Relaxed structures: Rb2Sn2O3

In Rb2Sn2O3, a fraction x of the Rb atoms was replaced by K. Every composition used one cell of 7 atoms with 2 of these sites, and the atoms and the lattice relaxed.

KRbSn2O3 (R-3m), relaxed in PBEsol (VASP):
{"group": "R-3m", "cell": {"a": 6.048, "c": 14.645}, "sites": [["K", "3b", 0, 0, 0.5], ["O", "9d", 0, 0.5, 0.5], ["Rb", "3a", 0, 0, 0], ["Sn", "6c", 0, 0, 0.2398]]}

K2Sn2O3 (R-3m), relaxed in PBEsol (VASP):
{"group": "R-3m", "cell": {"a": 6.025, "c": 14.083}, "sites": [["K", "3a", 0, 0, 0], ["K", "3b", 0, 0, 0.5], ["O", "9d", 0, 0.5, 0.5], ["Sn", "6c", 0, 0, 0.2432]]}
